Relaxed structures: ZnTe

Films of ZnTe with (11-20) faces were cut to different thicknesses. Each has the bulk's composition, and bare surfaces. The in-plane lattice was held at the bulk's, and all atoms relaxed.

The (11-20) surface of ZnTe (P63mc), 4.2 Å film, relaxed in LDA (VASP):
8
Lattice="6.9775 0 0 0 7.3342 0 0 0 15.1182" pbc="T T F"
Te 5.993 1.17 6.286
Te 2.504 6.164 6.286
Zn 3.639 0.915 7.22
Zn 0.15 6.419 7.22
Zn 0.15 2.752 7.898
Zn 3.639 4.582 7.898
Te 2.504 2.497 8.832
Te 5.993 4.837 8.832

The (11-20) surface of ZnTe (P63mc), 6.4 Å film, relaxed in LDA (VASP):
12
Lattice="6.9775 0 0 0 7.3342 0 0 0 17.2364" pbc="T T F"
Te 6.078 1.352 6.339
Te 2.589 5.982 6.339
Zn 3.681 0.839 6.992
Zn 0.192 6.495 6.992
Zn 6.855 2.331 8.618
Te 2.522 2.481 8.618
Te 6.011 4.853 8.618
Zn 3.366 5.003 8.618
Zn 3.681 0.839 10.244
Zn 0.192 6.495 10.244
Te 6.078 1.352 10.897
Te 2.589 5.982 10.897

The (11-20) surface of ZnTe (P63mc), 8.5 Å film, relaxed in LDA (VASP):
16
Lattice="6.9775 0 0 0 7.3342 0 0 0 19.3545" pbc="T T F"
Te 6.093 1.323 6.316
Te 2.604 6.011 6.316
Zn 3.715 0.834 7.048
Zn 0.226 6.501 7.048
Zn 6.903 2.385 8.525
Zn 3.415 4.949 8.525
Te 2.551 2.466 8.65
Te 6.04 4.868 8.65
Te 6.04 1.201 10.705
Te 2.551 6.133 10.705
Zn 3.415 1.282 10.829
Zn 6.903 6.052 10.829
Zn 0.226 2.834 12.307
Zn 3.715 4.501 12.307
Te 2.604 2.344 13.039
Te 6.093 4.991 13.039
